Relaxed structures: HfMo2

A uniaxial stress strained HfMo2 along [110]. Positive strain is tensile. The atoms and the rest of the lattice relaxed, so that the only stress is the imposed one.

HfMo2 (Fd-3m), relaxed in r2SCAN (VASP):
{"group": "Fd-3m", "origin": 2, "cell": {"a": 7.545}, "sites": [["Hf", "8b", 0.125, 0.125, 0.625], ["Mo", "16c", 0, 0, 0]]}

HfMo2 (Fd-3m), -0.5% uniaxial strain along [110], relaxed in r2SCAN (VASP):
{"group": "Imma", "cell": {"a": 5.309, "b": 5.343, "c": 7.56}, "sites": [["Hf", "4e", 0, 0.25, 0.8751], ["Mo", "4b", 0, 0, 0.5], ["Mo", "4c", 0.25, 0.25, 0.25]]}

HfMo2 (Fd-3m), -0.5% uniaxial strain along [110], relaxed in PBEsol (VASP):
{"group": "Imma", "cell": {"a": 5.27, "b": 5.303, "c": 7.505}, "sites": [["Hf", "4e", 0, 0.25, 0.8751], ["Mo", "4b", 0, 0, 0.5], ["Mo", "4c", 0.25, 0.25, 0.25]]}

HfMo2 (Fd-3m), +0.5% uniaxial strain along [110], relaxed in r2SCAN (VASP):
{"group": "Imma", "cell": {"a": 5.328, "b": 5.362, "c": 7.53}, "sites": [["Hf", "4e", 0, 0.25, 0.8751], ["Mo", "4b", 0, 0, 0.5], ["Mo", "4c", 0.25, 0.25, 0.25]]}

HfMo2 (Fd-3m), +0.5% uniaxial strain along [110], relaxed in PBEsol (VASP):
{"group": "Imma", "cell": {"a": 5.289, "b": 5.323, "c": 7.475}, "sites": [["Hf", "4e", 0, 0.25, 0.8751], ["Mo", "4b", 0, 0, 0.5], ["Mo", "4c", 0.25, 0.25, 0.25]]}

HfMo2 (Fd-3m), +1% uniaxial strain along [110], relaxed in r2SCAN (VASP):
{"group": "Imma", "cell": {"a": 5.321, "b": 5.389, "c": 7.515}, "sites": [["Hf", "4e", 0, 0.25, 0.8752], ["Mo", "4b", 0, 0, 0.5], ["Mo", "4c", 0.25, 0.25, 0.25]]}

HfMo2 (Fd-3m), +1% uniaxial strain along [110], relaxed in PBEsol (VASP):
{"group": "Imma", "cell": {"a": 5.282, "b": 5.349, "c": 7.46}, "sites": [["Hf", "4e", 0, 0.25, 0.8752], ["Mo", "4b", 0, 0, 0.5], ["Mo", "4c", 0.25, 0.25, 0.25]]}

HfMo2 (Fd-3m), +1% uniaxial strain along [110], other dimensions held, relaxed in r2SCAN (VASP):
{"group": "Imma", "cell": {"a": 5.335, "b": 5.389, "c": 7.545}, "sites": [["Hf", "4e", 0, 0.25, 0.8752], ["Mo", "4b", 0, 0, 0.5], ["Mo", "4c", 0.25, 0.25, 0.25]]}

HfMo2 (Fd-3m), +1% uniaxial strain along [110], other dimensions held, relaxed in PBEsol (VASP):
{"group": "Imma", "cell": {"a": 5.296, "b": 5.349, "c": 7.49}, "sites": [["Hf", "4e", 0, 0.25, 0.8752], ["Mo", "4b", 0, 0, 0.5], ["Mo", "4c", 0.25, 0.25, 0.25]]}
